Relaxed structures: BaPt5

The amount of Zn in BaPt5 was varied, by putting it in place of one Pt atom (6-fold site) in cells of 36, 18 and 12 atoms. In each cell the atoms and the lattice relaxed.

BaPt5 (P6/mmm), relaxed in LAK (VASP):
{"group": "P6/mmm", "cell": {"a": 5.689, "c": 4.372}, "sites": [["Ba", "1a", 0, 0, 0], ["Pt", "2c", "1/3", "2/3", 0], ["Pt", "3g", 0, 0.5, 0.5]]}

Zn substituting for Pt (6-fold site) in BaPt5 (P6/mmm), 3.33% Zn, relaxed in PBE (Quantum ESPRESSO):
{"group": "R32", "cell": {"a": 9.718, "c": 26.041}, "sites": [["Ba", "9d", 0, 0.6614, 0], ["Ba", "9e", 0, 0.6673, 0.5], ["Pt", "3b", 0, 0, 0.5], ["Pt", "6c", 0, 0, 0.1668], ["Pt", "6c", 0, 0, 0.3335], ["Pt", "9d", 0, 0.3276, 0], ["Pt", "9e", 0, 0.3336, 0.5], ["Pt", "18f", 0.0003, 0.1642, 0.9168], ["Pt", "18f", 0.0009, 0.1675, 0.7498], ["Pt", "18f", 0.0011, 0.1679, 0.5834], ["Zn", "3a", 0, 0, 0]]}

Zn substituting for Pt (6-fold site) in BaPt5 (P6/mmm), 6.67% Zn, relaxed in PBE (Quantum ESPRESSO):
{"group": "R32", "cell": {"a": 9.726, "c": 12.99}, "sites": [["Ba", "9e", 0, 0.6613, 0.5], ["Pt", "6c", 0, 0, 0.1665], ["Pt", "9d", 0, 0.1678, 0], ["Pt", "9e", 0, 0.3262, 0.5], ["Pt", "18f", 0.0013, 0.1651, 0.3332], ["Zn", "3b", 0, 0, 0.5]]}

Zn substituting for Pt (6-fold site) in BaPt5 (P6/mmm), 10% Zn, relaxed in PBE (Quantum ESPRESSO):
12
Lattice="5.6215 0 0 -2.8108 4.8684 0 0 0 8.6203" pbc="T T T"
Ba 0 0 0
Pt 2.811 1.623 0
Zn 0 3.246 0
Pt -1.39 2.443 2.138
Pt 1.39 2.443 2.138
Pt 0 4.851 2.138
Ba 0 0 4.31
Pt 2.811 1.623 4.31
Pt 0 3.246 4.31
Pt -1.39 2.443 6.483
Pt 1.39 2.443 6.483
Pt 0 4.851 6.483

Zn substituting for Pt (6-fold site) in BaPt5 (P6/mmm), 10% Zn, relaxed in PBEsol (GPAW):
12
Lattice="5.541 0 0 -2.7705 4.7986 0 0 0 8.5291" pbc="T T T"
Ba 0 0 0
Pt 2.77 1.6 0
Zn 0 3.199 0
Pt -1.371 2.407 2.113
Pt 1.371 2.407 2.113
Pt 0 4.783 2.113
Ba 0 0 4.265
Pt 2.77 1.6 4.265
Pt 0 3.199 4.265
Pt -1.371 2.407 6.416
Pt 1.371 2.407 6.416
Pt 0 4.783 6.416

Zn substituting for Pt (6-fold site) in BaPt5 (P6/mmm), 10% Zn, relaxed in LAK (VASP):
12
Lattice="5.7026 0 0 -2.8513 4.9386 0 0 0 8.6546" pbc="T T T"
Ba 0 0 0
Pt 2.851 1.646 0
Zn 0 3.292 0
Pt -1.403 2.483 2.14
Pt 1.403 2.483 2.14
Pt 0 4.912 2.14
Ba 0 0 4.327
Pt 2.851 1.646 4.327
Pt 0 3.292 4.327
Pt -1.403 2.483 6.514
Pt 1.403 2.483 6.514
Pt 0 4.912 6.514
